Crystal record: W2HfVN4 (R3m)

W2HfVN4 was modelled from Cr2HfVN4 (R3m; itself made from HfN by substitution) by replacing Cr by W.

How was it computed?
PBEsol: plane-wave DFT (VASP), gave the structure
SevenNet-l3i5: machine-learned potential, relaxed for itself
r2SCAN-L: meta-GGA DFT (VASP), at the PBEsol geometry

Computing times, on virtual CPUs of a shared Intel Xeon server
Method | k-points | One run
PBEsol (VASP) | 13×13×13 | not given
r2SCAN-L (VASP) | 13×13×13 | not given
r2SCAN (VASP) | 13×13×13 | not given
SevenNet-l3i5 | n/a | under 1 s on 1 CPU
PBEsol+DMFT (w2dynamics) | 12×12×12 | 12 min on 8 CPUs
One run is the wall time to compute the 8-atom cell from scratch, at fixed geometry with those k-points, plus any analysis of its bands, orbitals and charges, which differs between methods. DMFT's k-points and times are for primitive cells, which can have fewer atoms, and one run covers its bands and all the iterations of its loop.

A machine-learned potential finds that this structure, once disturbed, distorts and gains at least 80 meV per atom. r2SCAN-L is an orbital-free form of r2SCAN, which takes the density's Laplacian in place of the kinetic energy density. The density of states is a broadened average over interpolated bands, and can be 20% or more from the value at the Fermi level itself. The spins were started parallel, and another order may lie lower.

What does the calculation predict?
Property | Method and value
Formation energy (eV/atom) | PBEsol gives −0.768, SevenNet-l3i5 gives −0.676
Spin moment per atom (μB) | PBEsol gives 0.07, r2SCAN-L gives 0.11
Volume per atom (Å³) | PBEsol gives 10.14, SevenNet-l3i5 gives 10.29
Density of states at E_F (states/eV per atom) | PBEsol gives 0.44, r2SCAN-L gives 0.29

It has no band gap in PBEsol, and the states at the Fermi level are mainly V d and W d. Dynamical mean-field theory (PBEsol+DMFT in w2dynamics; U = 5.8 eV and J = 0.64 eV on V d; a static U of 6 eV on N p) describes the paramagnet at 600 K. Such results depend on U and J, and some true Mott insulators stay metals. The paramagnet is a Fermi liquid. It has a mass enhancement of 1.4 and no large unscreened d moment.

What is known of its stability?
At 0 K, SevenNet-l3i5 finds it unstable, with imaginary vibration at the zone centre (down to 187i cm⁻¹).

Where are the atoms?
The crystal is trigonal (R3m). Its primitive cell in POSCAR format:
W2HfVN4
1.0
3.0991 0 0
-1.5495 -2.6839 0
0 1.7892 -9.7482
N V W Hf
4 1 2 1
Direct
0.6228 0.2456 0.8684
0.8807 0.7615 0.6422
0.1305 0.261 0.3916
0.3751 0.7502 0.1253
0.2406 0.4813 0.7219
0.5056 0.0112 0.5169
0.7466 0.4931 0.2397
0.998 0.9961 0.9941